Crystal record: Ti12HfIn3 (Imm2)

This crystal was built from Ti3In (P63/mmc) by replacing 25% of the In by Hf in an ordered pattern.

Method
Structure relaxed by r2SCAN in the program VASP. Relaxed separately: PBEsol (VASP) and the machine-learned potential PET-OMat-S.

Computing times, on virtual CPUs of a shared AMD EPYC server
Method | k-points | One run
r2SCAN (VASP) | 7×7×7 | not given
r2SCAN (GPAW) | 7×7×7 | 31 min on 8 CPUs
PBEsol (VASP) | 7×7×7 | not given
SCAN+rVV10 (VASP) | 7×7×7 | not given
PET-OMat-S | n/a | under 1 s on 1 CPU
One run is the wall time to compute the 16-atom cell from scratch, at fixed geometry with those k-points, plus any analysis of its bands, orbitals and charges, which differs between methods.

The density of states is a broadened average over interpolated bands, and can be 20% or more from the value at the Fermi level itself. The k-mesh alone can make changes of about 3% in the density of states, so its trend here is hardly resolved.

Structure
data_Ti12HfIn3
_symmetry_space_group_name_H-M 'Imm2'
_symmetry_Int_Tables_number 44
_cell_length_a 5.957
_cell_length_b 9.553
_cell_length_c 10.239
_cell_angle_alpha 90
_cell_angle_beta 90
_cell_angle_gamma 90
loop_
_atom_site_label
_atom_site_fract_x
_atom_site_fract_y
_atom_site_fract_z
Ti1 0 0.5 0.1577
Ti2 0 0 0.1667
Ti3 0 0.2483 0.8365
Ti4 0.2501 0.2509 0.0836
Ti5 0.2434 0 0.9169
Ti6 0.2474 0 0.4169
Hf1 0 0 0.6675
In1 0.5 0 0.1666
In2 0 0.252 0.3332

Properties
Formation energy (eV/atom): r2SCAN gives −0.121, PBEsol gives −0.109, PET-OMat-S gives −0.090
Volume per atom (Å³): r2SCAN gives 18.21, PBEsol gives 17.59, PET-OMat-S gives 18.37
Bulk modulus (GPa): PET-OMat-S gives 101
Density of states within 0.4 eV of E_F (states/eV per atom): r2SCAN gives 1.09, PBEsol gives 1.22

It has no band gap in r2SCAN, and the states at the Fermi level are mainly Ti d.

Stability
At 0 K, PET-OMat-S finds no imaginary vibration in a supercell of 32 atoms. Its r2SCAN energy of mixing from Ti3In and Ti3Hf in the P63/mmc structure is +16 meV/atom.